Relaxed structures: AuIF6

The crystal structure of AuIF6 was changed from Immm to R-3 or Fm-3m. The composition was held, and the atoms and the lattice relaxed within each structure's symmetry.

AuIF6 (Immm), relaxed in vdW-DF3-opt2 (Quantum ESPRESSO):
{"group": "Immm", "cell": {"a": 6.247, "b": 6.274, "c": 8.855}, "sites": [["Au", "2a", 0, 0, 0], ["F", "4i", 0, 0, 0.2705], ["F", "8n", 0.23, 0.2292, 0.5], ["I", "2c", 0, 0, 0.5]]}

AuIF6 (Immm), relaxed in optB88-vdW (SIESTA):
{"group": "Immm", "cell": {"a": 6.302, "b": 6.312, "c": 8.919}, "sites": [["Au", "2a", 0, 0, 0], ["F", "4i", 0, 0, 0.2646], ["F", "8n", 0.2356, 0.2352, 0.5], ["I", "2c", 0, 0, 0.5]]}

AuIF6 (R-3), unstable to distortion according to a learned potential, relaxed in PBEsol (VASP) (doubtful):
{"group": "R-3", "cell": {"a": 6.2, "c": 15.194}, "sites": [["Au", "3a", 0, 0, 0], ["F", "18f", 0.0265, 0.517, 0.2434], ["I", "3b", 0, 0, 0.5]]}

AuIF6 (Fm-3m), unstable to distortion according to a learned potential, relaxed in vdW-DF3-opt2 (Quantum ESPRESSO):
{"group": "Fm-3m", "cell": {"a": 8.853}, "sites": [["Au", "4a", 0, 0, 0], ["F", "24e", 0, 0, 0.2704], ["I", "4b", 0, 0, 0.5]]}

AuIF6 (Fm-3m), unstable to distortion according to a learned potential, relaxed in optB88-vdW (SIESTA):
{"group": "Fm-3m", "cell": {"a": 8.919}, "sites": [["Au", "4a", 0, 0, 0], ["F", "24e", 0, 0, 0.2646], ["I", "4b", 0, 0, 0.5]]}
